ZrV5N6 (P-3m1)

This crystal was modelled from ZrTi5N6 (P-3m1; itself made from TiN by substitution) by replacing Ti by V.

How was it computed?
r2SCAN: meta-GGA DFT (our DFT code), gave the structure
HSE06: hybrid DFT (our DFT code), at the r2SCAN geometry
PBEsol: plane-wave DFT (our DFT code), relaxed for itself

Computing times, on virtual CPUs of a shared Intel Xeon server
Method | k-points | One run
r2SCAN (our DFT code) | 12×12×2 | 52 s on 1 CPU
r2SCAN (VASP) | 12×12×2 | not given
PBEsol (our DFT code) | 12×12×2 | 36 s on 1 CPU
HSE06 (our DFT code) | 11×11×2 | 70 s on 4 CPUs
PBEsol+DMFT (w2dynamics) | 16×16×4 | not given
One run is the wall time to compute the 12-atom cell from scratch, at fixed geometry with those k-points, plus any analysis of its bands, orbitals and charges, which differs between methods. DMFT's k-points and times are for primitive cells, which can have fewer atoms, and one run covers its bands and all the iterations of its loop.

A machine-learned potential finds that this structure, once disturbed, distorts and gains at least 16 meV per atom. HSE06 tends to make a metal's bands too wide and its moments too large, so a GGA is often nearer to measurement. The density of states is a broadened average over interpolated bands, and can be 20% or more from the value at the Fermi level itself.

What does the calculation predict?
Property | Method and value
Formation energy (eV/atom) | r2SCAN gives −1.226, PBEsol gives −1.240
Volume per atom (Å³) | r2SCAN gives 9.16, PBEsol gives 8.98
Bulk modulus (GPa) | PBEsol gives 324
Density of states within 0.4 eV of E_F (states/eV per atom) | r2SCAN gives 0.77, HSE06 gives 0.55, PBEsol gives 0.75
Shear modulus (GPa) | PBEsol gives 160
Debye temperature from elasticity (K) | PBEsol gives 785

It has no band gap in r2SCAN, and the states at the Fermi level are mainly V d. It has none in HSE06 either. Dynamical mean-field theory (PBEsol+DMFT in w2dynamics; U = 5.8 eV and J = 0.64 eV on V d; a static U of 6 eV on N p) describes the paramagnet at 600 K. Such results depend on U and J, and some true Mott insulators stay metals. The paramagnet is a Fermi liquid. It has a mass enhancement of 1.6 and no large unscreened d moment.

What is known of its stability?
At 0 K, PBEsol finds no imaginary vibration at the zone centre, though the machine-learned potential PET-OMAD-S finds it unstable, with imaginary vibration at the zone centre (down to 188i cm⁻¹).

Where are the atoms?
Trigonal, P-3m1 (No. 164), with a = 2.966 Å, c = 14.436 Å
N 2d (2/3, 1/3, 0.0801), 2c (0, 0, 0.2399), 2d (1/3, 2/3, 0.4007)
V 1a (0, 0, 0), 2d (1/3, 2/3, 0.1604), 2d (2/3, 1/3, 0.3227)
Zr 1b (0, 0, 1/2)